Computed properties of Ta2Zr2C3Si (R3m)

Ta2Zr2C3Si was modelled from Ta2Nb2C3Si (R3m; itself made from TaC by substitution) by replacing Nb by Zr.

Method
VASP relaxed the cell in LDA, with PBE PAW potentials (C, Si, Zr_sv, Ta_pv), a 520 eV cutoff, Gaussian smearing of 0.1 eV. A copy was also relaxed with the machine-learned potential PET-OMAD-S.

Computing times, on virtual CPUs of a shared server
Method | k-points | One run
LDA (VASP) | 14×14×14 | 4.1 min on 4 CPUs
r2SCAN+rVV10 (VASP) | 14×14×14 | 7.8 min on 8 CPUs
PET-OMAD-S | n/a | 1 s on 1 CPU
One run is the wall time to compute the 8-atom cell from scratch, at fixed geometry with those k-points, plus any analysis of its bands, orbitals and charges, which differs between methods.

A machine-learned potential finds that this structure, once disturbed, distorts and gains at least 9 meV per atom. The density of states is a broadened average over interpolated bands, and can be 20% or more from the value at the Fermi level itself. The formation energy's elemental references include diamond-cubic C.

Properties
Property | Method and value
Formation energy (eV/atom) | LDA gives −0.713, PET-OMAD-S gives −0.760
Volume per atom (Å³) | LDA gives 13.09, PET-OMAD-S gives 13.27
Bulk modulus (GPa) | PET-OMAD-S gives 199
Density of states at E_F (states/eV per atom) | LDA gives 0.33

It has no band gap in LDA, and the states at the Fermi level are mainly Ta d and Zr d.

Stability
At 0 K, PET-OMAD-S finds it unstable, with imaginary vibration in a supercell of 32 atoms (down to 82i cm⁻¹).

Structure
The crystal is trigonal (R3m). Its primitive cell in POSCAR format:
Ta2Zr2C3Si
1.0
0 2.7789 -1.6044
0 0 -3.2088
-11.746 -0.9263 1.6044
C Si Zr Ta
3 1 2 2
Direct
0.6289 0.6289 0.8866
0.8833 0.8833 0.6499
0.3668 0.3668 0.1004
0.1209 0.1209 0.3627
0.2563 0.2563 0.7689
0.5148 0.5148 0.5443
0.9971 0.9971 0.9914
0.732 0.732 0.1959